Relaxed structures: NiGeP3

One point defect at a time was put into NiGeP3: Ni vacancy; B interstitial. The perfect cell has 30 atoms. Its lattice was held, and the atoms relaxed.

A neutral Ni vacancy in NiGeP3 (Cc), 30-atom cell, relaxed in r2SCAN:
29
Lattice="-0.3469 -5.3195 -5.6931 -0.3469 5.3195 -5.6931 7.5721 0 -5.6821" pbc="T T T"
Ni 5.7 -0.941 -14.239
Ge 4.091 0.717 -13.733
P 6.084 -0.742 -11.942
P 6.159 2.494 -11.852
Ni 7.176 -4.342 -11.41
Ni 4.603 0.925 -11.376
P 5.583 -2.765 -11.136
P 2.974 2.453 -11.109
Ge 2.939 -0.762 -10.911
P -0.412 0.771 -9.143
P 4.887 0.75 -9.057
P 5.012 -2.452 -9.002
P 2.353 2.801 -8.986
Ni 3.423 -0.964 -8.507
P 1.816 -2.563 -8.25
P 7.107 -2.489 -8.294
P 4.442 2.798 -8.246
Ge 7.086 0.713 -8.098
Ge 1.7 0.641 -8.024
P 3.857 2.353 -6.153
P 1.083 4.58 -6.223
P 1.207 -2.833 -6.142
P 3.692 -0.823 -6.147
Ge 0.856 -0.495 -5.461
P 0.65 2.521 -5.431
Ge 5.882 -0.703 -5.248
P 2.657 0.76 -3.328
P 0.073 2.87 -3.326
Ni 1.172 -0.932 -2.864

A neutral Ni vacancy in NiGeP3 (Cc), 30-atom cell, relaxed in PBEsol:
29
Lattice="-0.3443 -5.2787 -5.6507 -0.3443 5.2787 -5.6507 7.5387 0 -5.6412" pbc="T T T"
Ni 5.687 -0.94 -14.124
Ge 4.071 0.707 -13.632
P 6.05 -0.737 -11.857
P 6.135 2.457 -11.767
Ni 7.151 -4.31 -11.322
Ni 4.59 0.917 -11.288
P 5.553 -2.77 -11.056
P 2.975 2.428 -11.036
Ge 2.925 -0.766 -10.822
P -0.408 0.752 -9.075
P 4.85 0.736 -9.005
P 4.985 -2.422 -8.929
P 2.344 2.797 -8.926
Ni 3.413 -0.949 -8.422
P 1.819 -2.52 -8.195
P 7.089 -2.46 -8.242
P 4.431 2.787 -8.18
Ge 7.051 0.71 -8.035
Ge 1.706 0.662 -7.916
P 1.073 4.554 -6.205
P 1.198 -2.822 -6.092
P 3.653 -0.773 -6.096
P 3.804 2.281 -6.101
Ge 0.856 -0.487 -5.385
P 0.678 2.468 -5.41
Ge 5.861 -0.696 -5.195
P 2.64 0.76 -3.368
P 0.074 2.863 -3.312
Ni 1.172 -0.92 -2.858

A neutral Ni vacancy in NiGeP3 (Cc), 30-atom cell, relaxed in r2SCAN+rVV10:
29
Lattice="-0.351 -5.3014 -5.6745 -0.351 5.3014 -5.6745 7.551 0 -5.6566" pbc="T T T"
Ni 5.676 -0.938 -14.186
Ge 4.069 0.713 -13.683
P 6.061 -0.741 -11.896
P 6.137 2.481 -11.807
Ni 7.151 -4.33 -11.367
Ni 4.583 0.921 -11.334
P 5.559 -2.763 -11.094
P 2.959 2.444 -11.071
Ge 2.92 -0.76 -10.872
P -0.416 0.766 -9.113
P 4.993 -2.441 -8.964
P 4.869 0.746 -9.025
P 2.34 2.794 -8.953
Ni 3.408 -0.957 -8.473
P 7.086 -2.476 -8.263
P 1.807 -2.549 -8.223
P 4.425 2.792 -8.213
Ge 7.062 0.711 -8.065
Ge 1.689 0.641 -7.987
P 1.078 4.565 -6.206
P 1.198 -2.825 -6.118
P 3.678 -0.809 -6.121
P 3.834 2.334 -6.124
Ge 0.845 -0.491 -5.436
P 0.651 2.501 -5.417
Ge 5.865 -0.7 -5.223
P 2.653 0.759 -3.329
P 0.071 2.863 -3.316
Ni 1.166 -0.926 -2.86

A neutral B interstitial in NiGeP3 (Cc), 30-atom cell, relaxed in r2SCAN:
31
Lattice="-0.3469 -5.3195 -5.6931 -0.3469 5.3195 -5.6931 7.5721 0 -5.6821" pbc="T T T"
Ni 5.731 -1.009 -14.248
P 6.736 2.671 -13.946
Ge 4.209 0.728 -13.718
P 6.035 -0.761 -11.999
P 6.222 2.459 -11.811
P 0.946 -0.656 -11.736
Ni 4.635 0.983 -11.334
P 5.681 -2.8 -11.103
P 3.001 2.562 -11.054
Ge 5.642 4.611 -10.944
Ge 3.098 -0.712 -10.809
P -0.372 0.673 -9.066
P 5.058 -2.475 -8.993
P 4.914 0.778 -9.015
P 2.286 2.974 -8.856
Ni 3.503 -0.971 -8.482
P 1.88 -2.538 -8.232
P 4.474 2.779 -8.241
Ge 7.083 0.62 -8.101
Ge 1.812 0.689 -8.004
B 1.868 4.628 -7.844
P 1.283 -2.834 -6.159
P 3.809 -0.771 -6.199
P 3.943 2.457 -6.113
Ni -0.288 -4.361 -5.692
Ni 2.366 0.952 -5.628
Ge 0.637 -0.65 -5.521
P 0.758 2.527 -5.422
Ni 0.702 -1.131 -3.319
P 2.773 0.76 -3.283
P 0.125 2.812 -3.304

A neutral B interstitial in NiGeP3 (Cc), 30-atom cell, relaxed in PBEsol:
31
Lattice="-0.3443 -5.2787 -5.6507 -0.3443 5.2787 -5.6507 7.5387 0 -5.6412" pbc="T T T"
Ni 5.714 -1.01 -14.122
Ge 3.971 0.476 -13.516
P 6 -0.742 -11.885
P 6.163 2.458 -11.759
P 0.924 -0.621 -11.713
Ni 4.628 0.97 -11.219
P 5.632 -2.798 -11.002
P 3.002 2.506 -10.994
Ge 5.581 4.599 -10.829
Ge 3.062 -0.718 -10.71
P -0.385 0.697 -9.007
P 4.918 0.68 -8.965
P 4.96 -2.56 -8.891
P 2.397 2.952 -8.823
Ni 3.486 -0.994 -8.402
P 1.842 -2.47 -8.186
P 7.043 -2.535 -8.236
P 4.533 2.693 -8.205
Ge 1.813 0.699 -8.004
Ge 7.066 0.671 -8.015
B 2.304 4.662 -7.701
P 3.749 -0.754 -6.168
P 1.262 -2.84 -6.11
P 3.907 2.42 -6.1
Ni -0.303 -4.313 -5.661
Ni 2.298 0.964 -5.659
Ge 0.633 -0.674 -5.375
P 0.73 2.524 -5.439
P 2.519 0.813 -3.426
P 0.1 2.842 -3.313
Ni 0.937 -0.999 -3.115

A neutral B interstitial in NiGeP3 (Cc), 30-atom cell, relaxed in r2SCAN+rVV10:
31
Lattice="-0.351 -5.3014 -5.6745 -0.351 5.3014 -5.6745 7.551 0 -5.6566" pbc="T T T"
Ni 5.703 -1.003 -14.199
P 6.716 2.678 -13.901
Ge 4.183 0.724 -13.672
P 6.009 -0.756 -11.958
P 6.197 2.451 -11.77
P 0.929 -0.653 -11.684
Ni 4.614 0.978 -11.295
P 5.658 -2.794 -11.064
P 2.986 2.543 -11.017
Ge 5.616 4.598 -10.903
Ge 3.079 -0.709 -10.768
P 5.04 -2.462 -8.958
P -0.378 0.674 -9.037
P 4.901 0.769 -8.983
P 2.278 2.958 -8.821
Ni 3.488 -0.967 -8.45
P 1.868 -2.526 -8.207
P 4.46 2.768 -8.213
Ge 7.06 0.62 -8.062
Ge 1.797 0.681 -7.976
B 1.876 4.606 -7.798
P 3.795 -0.769 -6.175
P 1.274 -2.83 -6.137
P 3.926 2.445 -6.089
Ni -0.295 -4.346 -5.672
Ni 2.354 0.946 -5.605
Ge 0.626 -0.648 -5.51
P 0.75 2.514 -5.403
Ni 0.717 -1.111 -3.309
P 2.757 0.753 -3.275
P 0.118 2.807 -3.29
